Magnetic moments of TmDy2Ni4Si4 (Immm)

The starting structure is that of Tm3Pd4Ge4 (Immm), with the Tm on one of its sites replaced by Dy, Pd replaced by Ni, and Ge replaced by Si.

VASP relaxed the atoms and the lattice in PBE, with PBE PAW potentials (Si, Ni_pv, Dy_3, Tm_3), a 520 eV cutoff, Gaussian smearing of 0.1 eV and 7×7×7 k-points along the computed cell's own vectors. The spins are collinear and spin–orbit coupling is left out, so no moment has an orbital part. An atom's moment is the part within a sphere round it, so the atoms' moments needn't add up to the cell's.

Computing times, on virtual CPUs of a shared Intel Xeon server
Method | k-points | Work | Runs | Total CPU time
PBE (VASP) | 7×7×7 | 1 cell of 11 atoms, relaxed | 6 | 6.3 h
A total includes any relaxation, mostly from another method's geometry, and further runs for band edges, spin states, other properties or references, whose cells and meshes can differ.

The 4f electrons of Dy are frozen in the core, as in Dy³⁺, so no computed moment includes theirs. By Hund's rules the free ion has 10 μB, from spin and orbit together, and a crystal's field can lower that. The 4f electrons of Tm are frozen in the core, as in Tm³⁺, so no computed moment includes theirs. By Hund's rules the free ion has 7 μB, from spin and orbit together, and a crystal's field can lower that. The PBE formation energy is against the pure elements, each relaxed by the same method, and has no fitted corrections. In a test on known compounds, such values lay typically 0.05 eV per atom from measured enthalpies, and over 0.18 in one case of ten. It doesn't show whether the crystal is stable against other compounds.

Property | Method and value
Net spin moment of the 11-atom cell, without the 4f electrons of Dy and Tm | PBE gives 0.00 μB
Formation energy | PBE gives −0.781 eV/atom
Volume | PBE gives 15.86 Å³ per atom

In PBE the state given has no atom with a moment of 0.1 μB or more, and no gap or one of under 0.1 eV. Its spins started with sizes of 1.5 μB on Ni. The crystal was first relaxed from a start with parallel spins, and two other patterns of signs were then tried at that geometry. Both ended with much the same moments as the first. An order that wasn't tried may lie lower. The relaxation kept the symmetry of the atoms and their starting spins. Any distortions of under 0.02 Å were then averaged out.

The crystal is orthorhombic, Immm (No. 71), with a = 4.027 Å, b = 6.541 Å, c = 13.241 Å. These and the sites are of the conventional cell, and the computed one has 11 atoms.

Element | Site | Position | Spin moment in PBE, without the 4f electrons of Dy and Tm (μB)
Si | 4h | 0, 0.1894, 1/2 | 0.00
Si | 4i | 0, 0, 0.2172 | 0.00
Ni | 8l | 0, 0.3047, 0.3239 | 0.00
Dy | 4j | 0, 1/2, 0.1287 | 0.00
Tm | 2a | 0, 0, 0 | 0.00